Relaxed structures: Zr3GeO8

A uniaxial stress strained Zr3GeO8 along [110]. Positive strain is tensile. The atoms and the rest of the lattice relaxed, so that the only stress is the imposed one.

Zr3GeO8 (I-42m), -2% uniaxial strain along [110], relaxed in PBE (Quantum ESPRESSO):
{"group": "Fmm2", "cell": {"a": 6.988, "b": 7.2, "c": 10.616}, "sites": [["Ge", "4a", 0, 0, 0.9965], ["O", "8c", 0, 0.1958, 0.6601], ["O", "8c", 0, 0.2164, 0.9113], ["O", "8d", 0.1982, 0, 0.3397], ["O", "8d", 0.2142, 0, 0.0883], ["Zr", "4a", 0, 0, 0.5011], ["Zr", "8b", 0.25, 0.25, 0.2518]]}

Zr3GeO8 (I-42m), -1% uniaxial strain along [110], relaxed in PBE (Quantum ESPRESSO):
{"group": "Fmm2", "cell": {"a": 7.059, "b": 7.166, "c": 10.593}, "sites": [["Ge", "4a", 0, 0, 0.9983], ["O", "8c", 0, 0.1961, 0.6602], ["O", "8c", 0, 0.2156, 0.9113], ["O", "8d", 0.1972, 0, 0.3397], ["O", "8d", 0.2146, 0, 0.0885], ["Zr", "4a", 0, 0, 0.5006], ["Zr", "8b", 0.25, 0.25, 0.2509]]}

Zr3GeO8 (I-42m), +1% uniaxial strain along [110], relaxed in PBE (Quantum ESPRESSO):
{"group": "Fmm2", "cell": {"a": 7.101, "b": 7.202, "c": 10.553}, "sites": [["Ge", "4a", 0, 0, 0.9984], ["O", "8c", 0, 0.1957, 0.6603], ["O", "8c", 0, 0.2152, 0.9112], ["O", "8d", 0.1967, 0, 0.3396], ["O", "8d", 0.2143, 0, 0.0886], ["Zr", "4a", 0, 0, 0.5006], ["Zr", "8b", 0.25, 0.25, 0.2509]]}

Zr3GeO8 (I-42m), +2% uniaxial strain along [110], relaxed in PBE (Quantum ESPRESSO):
{"group": "Fmm2", "cell": {"a": 7.069, "b": 7.273, "c": 10.535}, "sites": [["Ge", "4a", 0, 0, 0.9968], ["O", "8c", 0, 0.195, 0.6603], ["O", "8c", 0, 0.2154, 0.9111], ["O", "8d", 0.1971, 0, 0.3395], ["O", "8d", 0.2137, 0, 0.0884], ["Zr", "4a", 0, 0, 0.5012], ["Zr", "8b", 0.25, 0.25, 0.2518]]}

Zr3GeO8 (I-42m), +2% uniaxial strain along [110], other dimensions held, relaxed in PBE (Quantum ESPRESSO):
{"group": "Fmm2", "cell": {"a": 7.13, "b": 7.273, "c": 10.579}, "sites": [["Ge", "4a", 0, 0, 0.9978], ["O", "8c", 0, 0.1948, 0.661], ["O", "8c", 0, 0.2151, 0.9117], ["O", "8d", 0.1961, 0, 0.3389], ["O", "8d", 0.2141, 0, 0.0878], ["Zr", "4a", 0, 0, 0.5008], ["Zr", "8b", 0.25, 0.25, 0.2513]]}
